Cubic TaHfWMo from first principles

TaHfWMo was modelled from TaNbWMo (F-43m) by replacing Nb by Hf.

Our DFT code relaxed the cell in r2SCAN, with our DFT code's soft PAW datasets, plane waves to 500 eV, Gaussian smearing of 0.1 eV. A copy was also relaxed with PBEsol (our DFT code).

Computing times, on virtual CPUs of a shared AMD EPYC server
Method | k-points | One run
r2SCAN (our DFT code) | 10×10×10 | 32 s on 1 CPU
PBEsol (our DFT code) | 10×10×10 | 15 s on 1 CPU
MS2 (VASP) | 10×10×10 | not given
mBEEF (VASP) | 10×10×10 | not given
HSE06 (our DFT code) | 8×8×8 | 48 s on 4 CPUs
HISS (our DFT code) | 8×8×8 | 44 s on 4 CPUs
PBEsol+DMFT (w2dynamics) | 16×16×16 | not given
One run is the wall time to compute the 4-atom cell from scratch, at fixed geometry with those k-points, plus any analysis of its bands, orbitals and charges, which differs between methods. DMFT's k-points and times are for primitive cells, which can have fewer atoms, and one run covers its bands and all the iterations of its loop.

The plasma energy is the unscreened one, from the bands' slopes on the Fermi surface, which was sampled on a fine grid of its own, and not on the k-mesh. It is not the plasmon's energy, which is shifted by transitions between bands. Among metals that have been measured, Drude fits to optical data mostly come within 10% of such values for simple and noble metals. They are up to about 40% lower for transition metals and their compounds, and lower still for strongly correlated ones. Spin-orbit coupling can matter with Hf, Ta and W: in tests on metals with 5d elements, it lowered the plasma energy by 5% typically and 17% at most. The resistivity is only the part that phonons cause in a perfect, ordered crystal, by the Boltzmann equation with harmonic phonons and no thermal expansion. ABINIT's is scaled to our DFT code's PBEsol plasma energy. In tests, half of 74 compounds measured 1.1 to 2 times r2SCAN's value, or 1.2 to 2.1 times PBEsol's, in part from their defects. A quarter measured more, carbides often several times as much, and a few about a third less than was computed. Spin-orbit coupling is left out, and can matter with Hf or Ta or W: in tests with Ta, W, Re, Ir and Pt, leaving it out put the resistivity 4 to 36% low.

The crystal is cubic (F-43m). Its primitive cell in POSCAR format:
TaHfWMo
1.0
0 3.2642 3.2642
3.2642 0 3.2642
3.2642 3.2642 0
Hf Mo Ta W
1 1 1 1
Direct
0.5 0.5 0.5
0.25 0.25 0.25
0 0 0
0.75 0.75 0.75

Method | Formation energy (eV/atom) | Volume per atom (Å³) | Resistivity from phonons at 300 K (mean over directions), in μΩ cm | Drude plasma energy (mean over directions), in eV
r2SCAN | 0.011 | 17.39 | 12.4 | 8.07
PBEsol | −0.010 | 17.03 | 10.7 | 8.26

It has no band gap in r2SCAN. It has none in HSE06 or HISS either. Dynamical mean-field theory (PBEsol+DMFT in w2dynamics; U = 3.2 eV and J = 0.53 eV on Mo d) describes the paramagnet at 600 K. Such results depend on U and J. The paramagnet is a Fermi liquid. It has a mass enhancement of 1.0 and no large unscreened d moment.

At 0 K, r2SCAN finds no imaginary vibration in a supercell of 256 atoms.